Relaxed structures: MgO

Biaxial strain was applied to MgO in the (111) plane. Positive strain is tensile. The atoms and the rest of the lattice relaxed, so that the only stress is the imposed one.

MgO (Fm-3m), -1.6% biaxial strain in the (111) plane, relaxed in PBE (VASP):
{"group": "R-3m", "cell": {"a": 2.955, "c": 7.395}, "sites": [["Mg", "3a", 0, 0, 0], ["O", "3b", 0, 0, 0.5]]}

MgO (Fm-3m), -1.6% biaxial strain in the (111) plane, relaxed in PBEsol (GPAW):
{"group": "R-3m", "cell": {"a": 2.936, "c": 7.35}, "sites": [["Mg", "3a", 0, 0, 0], ["O", "3b", 0, 0, 0.5]]}

MgO (Fm-3m), -0.8% biaxial strain in the (111) plane, relaxed in PBE (VASP):
{"group": "R-3m", "cell": {"a": 2.979, "c": 7.375}, "sites": [["Mg", "3a", 0, 0, 0], ["O", "3b", 0, 0, 0.5]]}

MgO (Fm-3m), -0.8% biaxial strain in the (111) plane, relaxed in PBEsol (GPAW):
{"group": "R-3m", "cell": {"a": 2.96, "c": 7.329}, "sites": [["Mg", "3a", 0, 0, 0], ["O", "3b", 0, 0, 0.5]]}

MgO (Fm-3m), +0.8% biaxial strain in the (111) plane, relaxed in PBE (VASP):
{"group": "R-3m", "cell": {"a": 3.027, "c": 7.336}, "sites": [["Mg", "3a", 0, 0, 0], ["O", "3b", 0, 0, 0.5]]}

MgO (Fm-3m), +0.8% biaxial strain in the (111) plane, relaxed in PBEsol (GPAW):
{"group": "R-3m", "cell": {"a": 3.007, "c": 7.287}, "sites": [["Mg", "3a", 0, 0, 0], ["O", "3b", 0, 0, 0.5]]}

MgO (Fm-3m), +1.6% biaxial strain in the (111) plane, relaxed in PBE (VASP):
{"group": "R-3m", "cell": {"a": 3.051, "c": 7.317}, "sites": [["Mg", "3a", 0, 0, 0], ["O", "3b", 0, 0, 0.5]]}

MgO (Fm-3m), +1.6% biaxial strain in the (111) plane, relaxed in PBEsol (GPAW):
{"group": "R-3m", "cell": {"a": 3.031, "c": 7.266}, "sites": [["Mg", "3a", 0, 0, 0], ["O", "3b", 0, 0, 0.5]]}

MgO (Fm-3m), +1.6% biaxial strain in the (111) plane, other dimensions held, relaxed in PBE (VASP):
{"group": "R-3m", "cell": {"a": 3.051, "c": 7.356}, "sites": [["Mg", "3a", 0, 0, 0], ["O", "3b", 0, 0, 0.5]]}

MgO (Fm-3m), +1.6% biaxial strain in the (111) plane, other dimensions held, relaxed in PBEsol (GPAW):
{"group": "R-3m", "cell": {"a": 3.031, "c": 7.308}, "sites": [["Mg", "3a", 0, 0, 0], ["O", "3b", 0, 0, 0.5]]}
